Relaxed structures: Mn2Ag5Ga

In Mn2Ag5Ga, every Ag atom was replaced by Li, Al or Hg. Each began in the structure of Mn2Ag5Ga, and the atoms and the lattice relaxed within its symmetry.

Mn2Ag5Ga (P2/m), spin-polarized, relaxed in PBEsol:
{"group": "P2/m", "cell": {"a": 5.685, "b": 3.944, "c": 11.393, "beta": 90.01}, "sites": [["Ag", "1b", 0, 0.5, 0], ["Ag", "1h", 0.5, 0.5, 0.5], ["Ag", "2m", 0.2382, 0, 0.1257], ["Ag", "2m", 0.2617, 0, 0.6257], ["Ag", "2n", 0.0142, 0.5, 0.7481], ["Ag", "2n", 0.4859, 0.5, 0.2481], ["Ga", "1e", 0.5, 0.5, 0], ["Ga", "1f", 0, 0.5, 0.5], ["Mn", "2m", 0.235, 0, 0.3797], ["Mn", "2m", 0.265, 0, 0.8797]]}

Mn2Ag5Ga (P2/m), spin-polarized, relaxed in r2SCAN:
{"group": "P2/m", "cell": {"a": 5.761, "b": 4.027, "c": 11.562, "beta": 90.01}, "sites": [["Ag", "1b", 0, 0.5, 0], ["Ag", "1h", 0.5, 0.5, 0.5], ["Ag", "2m", 0.2396, 0, 0.8743], ["Ag", "2m", 0.2604, 0, 0.3743], ["Ag", "2n", 0.0097, 0.5, 0.2533], ["Ag", "2n", 0.4903, 0.5, 0.7533], ["Ga", "1e", 0.5, 0.5, 0], ["Ga", "1f", 0, 0.5, 0.5], ["Mn", "2m", 0.2394, 0, 0.6212], ["Mn", "2m", 0.2606, 0, 0.1212]]}

Mn2Al5Ga (Pbam), spin-polarized, not the ground state, relaxed in r2SCAN:
{"group": "Pbam", "cell": {"a": 5.649, "b": 10.855, "c": 3.878}, "sites": [["Al", "2b", 0, 0, 0.5], ["Al", "4g", 0.2478, 0.6292, 0], ["Al", "4h", 0.0045, 0.2506, 0.5], ["Ga", "2d", 0, 0.5, 0.5], ["Mn", "4g", 0.2439, 0.8792, 0]]}

Mn2Al5Ga (Pbam), spin-polarized, not the ground state, relaxed in HSE06:
{"group": "Pbam", "cell": {"a": 5.786, "b": 11.069, "c": 3.967}, "sites": [["Al", "2b", 0, 0, 0.5], ["Al", "4g", 0.2491, 0.1301, 0], ["Al", "4h", 0.0003, 0.2496, 0.5], ["Ga", "2d", 0, 0.5, 0.5], ["Mn", "4g", 0.2477, 0.8794, 0]]}

Mn2Hg5Ga (started in Pbam), spin-polarized, not the ground state, relaxed in r2SCAN:
{"group": "P2/m", "cell": {"a": 5.677, "b": 4.435, "c": 13.627, "beta": 90.02}, "sites": [["Ga", "1e", 0.5, 0.5, 0], ["Ga", "1f", 0, 0.5, 0.5], ["Hg", "1b", 0, 0.5, 0], ["Hg", "1h", 0.5, 0.5, 0.5], ["Hg", "2m", 0.195, 0, 0.1538], ["Hg", "2m", 0.3051, 0, 0.6538], ["Hg", "2n", 0.1535, 0.5, 0.2985], ["Hg", "2n", 0.3466, 0.5, 0.7985], ["Mn", "2m", 0.2149, 0, 0.4423], ["Mn", "2m", 0.2851, 0, 0.9423]]}

Mn2Hg5Ga (started in Pbam), spin-polarized, not the ground state, relaxed in HSE06:
{"group": "P2/m", "cell": {"a": 5.78, "b": 4.517, "c": 13.565, "beta": 90.03}, "sites": [["Ga", "1e", 0.5, 0.5, 0], ["Ga", "1f", 0, 0.5, 0.5], ["Hg", "1b", 0, 0.5, 0], ["Hg", "1h", 0.5, 0.5, 0.5], ["Hg", "2m", 0.1871, 0, 0.1518], ["Hg", "2m", 0.3123, 0, 0.6518], ["Hg", "2n", 0.0837, 0.5, 0.2922], ["Hg", "2n", 0.4166, 0.5, 0.7922], ["Mn", "2m", 0.2105, 0, 0.4313], ["Mn", "2m", 0.2894, 0, 0.9313]]}

Mn2Li5Ga (Pbam), held on the lattice of Mn2Ag5Ga, spin-polarized, relaxed in PBEsol:
{"group": "Pbam", "cell": {"a": 5.685, "b": 11.393, "c": 3.944}, "sites": [["Ga", "2d", 0, 0.5, 0.5], ["Li", "2b", 0, 0, 0.5], ["Li", "4g", 0.202, 0.1263, 0], ["Li", "4h", 0.0606, 0.746, 0.5], ["Mn", "4g", 0.1865, 0.392, 0]]}

Mn2Li5Ga (Pbam), held on the lattice of Mn2Ag5Ga, spin-polarized, relaxed in r2SCAN:
{"group": "Pbam", "cell": {"a": 5.761, "b": 11.562, "c": 4.027}, "sites": [["Ga", "2d", 0, 0.5, 0.5], ["Li", "2b", 0, 0, 0.5], ["Li", "4g", 0.2101, 0.1251, 0], ["Li", "4h", 0.0544, 0.745, 0.5], ["Mn", "4g", 0.1953, 0.3907, 0]]}

Mn2Li5Ga (Pbam), held on the lattice of Mn2Ag5Ga, spin-polarized, relaxed in HSE06:
{"group": "Pbam", "cell": {"a": 5.756, "b": 11.53, "c": 4.198}, "sites": [["Ga", "2d", 0, 0.5, 0.5], ["Li", "2b", 0, 0, 0.5], ["Li", "4g", 0.2139, 0.1229, 0], ["Li", "4h", 0.0587, 0.7435, 0.5], ["Mn", "4g", 0.1994, 0.3864, 0]]}
